Crystal record: Ti2NbAl5 (Pmmm)

The starting structure is that of Ti3Al5 (Pmmm), with 1/3 of the Ti replaced by Nb in one ordered arrangement.

How was it computed?
r2SCAN: meta-GGA DFT (our DFT code), gave the structure
HSE06: hybrid DFT (our DFT code), relaxed for itself
PBEsol: plane-wave DFT (our DFT code), relaxed for itself

Computing times, on virtual CPUs of a shared AMD EPYC server
Method | k-points | One run
r2SCAN (our DFT code) | 9×9×5 | 39 s on 1 CPU
PBEsol (our DFT code) | 9×9×5 | 33 s on 1 CPU
MS-PBEl (VASP) | 9×9×5 | not given
SCAN (VASP) | 9×9×5 | not given
HSE06 (our DFT code) | 7×7×4 | 47 s on 2 CPUs
HSE12s (our DFT code) | 7×7×4 | 51 s on 2 CPUs
PBEsol+DMFT (w2dynamics) | 10×8×4 | not given
One run is the wall time to compute the 8-atom cell from scratch, at fixed geometry with those k-points, plus any analysis of its bands, orbitals and charges, which differs between methods. DMFT's k-points and times are for primitive cells, which can have fewer atoms, and one run covers its bands and all the iterations of its loop.

The resistivity is only the part that phonons cause in a perfect, ordered crystal, by the Boltzmann equation with harmonic phonons and no thermal expansion. In tests, half of 74 compounds measured 1.1 to 2 times r2SCAN's value, or 1.2 to 2.1 times PBEsol's, in part from their defects. A quarter measured more, carbides often several times as much, and a few about a third less than was computed. The mean over directions is the inverse of the mean conductivity, and is near a polycrystal's value. HSE06 tends to make a metal's bands too wide and its moments too large, so a GGA is often nearer to measurement.

Where are the atoms?
The crystal is orthorhombic (Pmmm). Its primitive cell in fractional coordinates:
a, b, c = 3.873, 4.04, 8.16 Å; α, β, γ = 90°, 90°, 90°
Al 0 0 0
Al 0 0 0.5
Al 0.5 0.5 0.5
Al 0.5 0 0.2447
Al 0.5 0 0.7553
Ti 0 0.5 0.2672
Ti 0 0.5 0.7328
Nb 0.5 0.5 0

What is known of its stability?
At 0 K, r2SCAN finds no imaginary vibration in a supercell of 192 atoms.

What does the calculation predict?
Formation energy (eV/atom): r2SCAN gives −0.447, HSE06 gives −0.462, PBEsol gives −0.402
Volume per atom (Å³): r2SCAN gives 15.96, HSE06 gives 15.92, PBEsol gives 15.77
Resistivity from phonons at 300 K (mean over directions), in μΩ cm: r2SCAN gives 13.8, PBEsol gives 15.3
Bulk modulus (GPa): HSE06 gives 127, PBEsol gives 124

It has no band gap in r2SCAN. It has none in HSE06 or HSE12s either. Dynamical mean-field theory (PBEsol+DMFT in w2dynamics; U = 3 eV and J = 0.48 eV on Nb d; U = 3.7 eV and J = 0.57 eV on Ti d) describes the paramagnet at 600 K. Such results depend on U and J. The paramagnet is a Fermi liquid. It has a mass enhancement of 1.1 and no large unscreened d moment.